Relaxed structures: Be2YNbSi2

Films of Be2YNbSi2 with (11-20) faces were cut to different thicknesses. Each has the bulk's composition, and bare surfaces. Indices refer to the conventional cell of the ordered crystal (P-3m1). The in-plane lattice was held at the bulk's, and all atoms relaxed.

The (11-20) surface of Be2YNbSi2 (P-3m1), 3.7 Å film, relaxed in PBE:
12
Lattice="7.4252 0 0 0 6.475 0 0 0 14.8693" pbc="T T F"
Si 5.401 1.182 6.427
Si 2.025 5.293 6.427
Be 2.102 1.073 6.461
Be 5.323 5.402 6.461
Y 0 3.237 6.644
Nb 3.713 3.237 6.922
Nb 3.713 0 7.948
Y 0 0 8.225
Si 2.025 2.055 8.442
Be 5.323 2.165 8.408
Be 2.102 4.31 8.408
Si 5.401 4.42 8.442

The (11-20) surface of Be2YNbSi2 (P-3m1), 5.6 Å film, relaxed in PBE:
18
Lattice="7.4252 0 0 0 6.475 0 0 0 16.7386" pbc="T T F"
Si 5.196 1.149 6.337
Si 2.229 5.326 6.337
Be 2.572 1.066 6.391
Be 4.853 5.409 6.391
Y 0 3.237 6.48
Nb 3.713 3.237 6.788
Y 0 0 8.369
Nb 3.713 0 8.369
Si 1.989 2.121 8.369
Be 5.401 2.088 8.369
Be 2.024 4.387 8.369
Si 5.436 4.354 8.369
Nb 3.713 3.237 9.951
Be 2.572 1.066 10.348
Y 0 3.237 10.259
Be 4.853 5.409 10.348
Si 5.196 1.149 10.402
Si 2.229 5.326 10.402

The (11-20) surface of Be2YNbSi2 (P-3m1), 7.5 Å film, relaxed in PBE:
24
Lattice="7.4252 0 0 0 6.475 0 0 0 18.6079" pbc="T T F"
Si 5.133 1.147 6.346
Si 2.292 5.328 6.346
Be 2.672 1.034 6.401
Y 0 3.237 6.434
Be 4.753 5.441 6.401
Nb 3.713 3.237 6.851
Y 0 0 8.214
Si 1.933 2.119 8.315
Si 5.492 4.356 8.315
Be 5.406 2.119 8.366
Be 2.019 4.356 8.366
Nb 3.713 0 8.552
Nb 3.713 3.237 10.056
Be 2.019 1.118 10.242
Be 5.406 5.357 10.242
Si 5.492 1.118 10.293
Si 1.933 5.357 10.293
Y 0 3.237 10.394
Nb 3.713 0 11.757
Y 0 0 12.174
Be 4.753 2.204 12.207
Be 2.672 4.271 12.207
Si 2.292 2.09 12.262
Si 5.133 4.385 12.262
